Relaxed structures: GaB2As3

In GaB2As3, one B atom in 8 (site 1 of 2) was replaced by C or Si. All runs used one cell of 24 atoms, in which the atoms and the lattice relaxed.

GaB2As3 (P3m1), relaxed in PBEsol (GPAW):
{"group": "P3m1", "cell": {"a": 3.58, "c": 8.942}, "sites": [["As", "1a", 0, 0, 0.6992], ["As", "1b", "1/3", "2/3", 0.3061], ["As", "1c", "2/3", "1/3", 0.002], ["B", "1a", 0, 0, 0.9297], ["B", "1c", "2/3", "1/3", 0.2337], ["Ga", "1b", "1/3", "2/3", 0.5793]]}

C substituting for B (site 1 of 2) in GaB2As3 (P3m1), 1 in 8, spin-polarized, relaxed in r2SCAN (VASP):
{"group": "P3m1", "cell": {"a": 7.187, "c": 8.871}, "sites": [["As", "1a", 0, 0, 0.9946], ["As", "1b", "1/3", "2/3", 0.6912], ["As", "1c", "2/3", "1/3", 0.3061], ["As", "3d", 0.1657, 0.3314, 0.3025], ["As", "3d", 0.3367, 0.1683, 0.6944], ["As", "3d", 0.5, 0, 0.9981], ["B", "1c", "2/3", "1/3", 0.0723], ["B", "3d", 0.1666, 0.3332, 0.0691], ["B", "3d", 0.5005, 0.001, 0.7657], ["C", "1a", 0, 0, 0.7668], ["Ga", "1b", "1/3", "2/3", 0.4165], ["Ga", "3d", 0.3323, 0.1661, 0.421]]}

C substituting for B (site 1 of 2) in GaB2As3 (P3m1), 1 in 8, spin-polarized, relaxed in PBEsol (GPAW):
{"group": "P3m1", "cell": {"a": 7.151, "c": 8.912}, "sites": [["As", "1a", 0, 0, 0.9942], ["As", "1b", "1/3", "2/3", 0.6939], ["As", "1c", "2/3", "1/3", 0.302], ["As", "3d", 0.1654, 0.3307, 0.2989], ["As", "3d", 0.3357, 0.1678, 0.6976], ["As", "3d", 0.5, 0, 0.9973], ["B", "1c", "2/3", "1/3", 0.0696], ["B", "3d", 0.1664, 0.3327, 0.067], ["B", "3d", 0.5006, 0.0012, 0.766], ["C", "1a", 0, 0, 0.7678], ["Ga", "1b", "1/3", "2/3", 0.419], ["Ga", "3d", 0.3329, 0.1664, 0.4244]]}

Si substituting for B (site 1 of 2) in GaB2As3 (P3m1), 1 in 8, spin-polarized, relaxed in r2SCAN (VASP):
{"group": "P3m1", "cell": {"a": 7.307, "c": 8.95}, "sites": [["As", "1a", 0, 0, 0.0176], ["As", "1b", "1/3", "2/3", 0.6959], ["As", "1c", "2/3", "1/3", 0.2971], ["As", "3d", 0.1685, 0.3371, 0.3075], ["As", "3d", 0.3622, 0.1811, 0.6859], ["As", "3d", 0.5003, 0.0005, 0.999], ["B", "1c", "2/3", "1/3", 0.067], ["B", "3d", 0.169, 0.338, 0.0748], ["B", "3d", 0.5003, 0.0006, 0.7668], ["Ga", "1b", "1/3", "2/3", 0.4246], ["Ga", "3d", 0.337, 0.1685, 0.4129], ["Si", "1a", 0, 0, 0.7572]]}

Si substituting for B (site 1 of 2) in GaB2As3 (P3m1), 1 in 8, spin-polarized, relaxed in PBEsol (GPAW):
{"group": "P3m1", "cell": {"a": 7.283, "c": 8.982}, "sites": [["As", "1a", 0, 0, 0.0187], ["As", "1b", "1/3", "2/3", 0.698], ["As", "1c", "2/3", "1/3", 0.2938], ["As", "3d", 0.1687, 0.3375, 0.305], ["As", "3d", 0.3638, 0.1819, 0.6873], ["As", "3d", 0.5002, 0.0004, 0.9987], ["B", "1c", "2/3", "1/3", 0.0654], ["B", "3d", 0.0005, 0.5002, 0.7676], ["B", "3d", 0.1689, 0.3377, 0.0738], ["Ga", "1b", "1/3", "2/3", 0.4265], ["Ga", "3d", 0.3375, 0.1688, 0.414], ["Si", "1a", 0, 0, 0.7585]]}
